Relaxed structures: ScRu

Biaxial strain was applied to ScRu in the (001) plane. Positive strain is tensile. The atoms and the rest of the lattice relaxed, so that the only stress is the imposed one.

ScRu (Pm-3m), -1.5% biaxial strain in the (001) plane, relaxed in PBE (VASP):
{"group": "P4/mmm", "cell": {"a": 3.165, "c": 3.253}, "sites": [["Ru", "1a", 0, 0, 0], ["Sc", "1d", 0.5, 0.5, 0.5]]}

ScRu (Pm-3m), -1.5% biaxial strain in the (001) plane, relaxed in PBEsol (Quantum ESPRESSO):
{"group": "P4/mmm", "cell": {"a": 3.118, "c": 3.204}, "sites": [["Ru", "1a", 0, 0, 0], ["Sc", "1d", 0.5, 0.5, 0.5]]}

ScRu (Pm-3m), -0.75% biaxial strain in the (001) plane, relaxed in PBE (VASP):
{"group": "P4/mmm", "cell": {"a": 3.189, "c": 3.232}, "sites": [["Ru", "1a", 0, 0, 0], ["Sc", "1d", 0.5, 0.5, 0.5]]}

ScRu (Pm-3m), -0.75% biaxial strain in the (001) plane, relaxed in PBEsol (Quantum ESPRESSO):
{"group": "P4/mmm", "cell": {"a": 3.142, "c": 3.184}, "sites": [["Ru", "1a", 0, 0, 0], ["Sc", "1d", 0.5, 0.5, 0.5]]}

ScRu (Pm-3m), +0.75% biaxial strain in the (001) plane, relaxed in PBE (VASP):
{"group": "P4/mmm", "cell": {"a": 3.237, "c": 3.195}, "sites": [["Ru", "1a", 0, 0, 0], ["Sc", "1d", 0.5, 0.5, 0.5]]}

ScRu (Pm-3m), +0.75% biaxial strain in the (001) plane, relaxed in PBEsol (Quantum ESPRESSO):
{"group": "P4/mmm", "cell": {"a": 3.19, "c": 3.148}, "sites": [["Ru", "1a", 0, 0, 0], ["Sc", "1d", 0.5, 0.5, 0.5]]}

ScRu (Pm-3m), +1.5% biaxial strain in the (001) plane, relaxed in PBE (VASP):
{"group": "P4/mmm", "cell": {"a": 3.261, "c": 3.178}, "sites": [["Ru", "1a", 0, 0, 0], ["Sc", "1d", 0.5, 0.5, 0.5]]}

ScRu (Pm-3m), +1.5% biaxial strain in the (001) plane, relaxed in PBEsol (Quantum ESPRESSO):
{"group": "P4/mmm", "cell": {"a": 3.213, "c": 3.131}, "sites": [["Ru", "1a", 0, 0, 0], ["Sc", "1d", 0.5, 0.5, 0.5]]}

ScRu (Pm-3m), +1.5% biaxial strain in the (001) plane, relaxed in r2SCAN (VASP):
{"group": "P4/mmm", "cell": {"a": 3.248, "c": 3.167}, "sites": [["Ru", "1a", 0, 0, 0], ["Sc", "1d", 0.5, 0.5, 0.5]]}

ScRu (Pm-3m), +1.5% biaxial strain in the (001) plane, other dimensions held, relaxed in PBE (VASP):
{"group": "P4/mmm", "cell": {"a": 3.261, "c": 3.213}, "sites": [["Ru", "1a", 0, 0, 0], ["Sc", "1d", 0.5, 0.5, 0.5]]}

ScRu (Pm-3m), +1.5% biaxial strain in the (001) plane, other dimensions held, relaxed in PBEsol (Quantum ESPRESSO):
{"group": "P4/mmm", "cell": {"a": 3.213, "c": 3.166}, "sites": [["Ru", "1a", 0, 0, 0], ["Sc", "1d", 0.5, 0.5, 0.5]]}
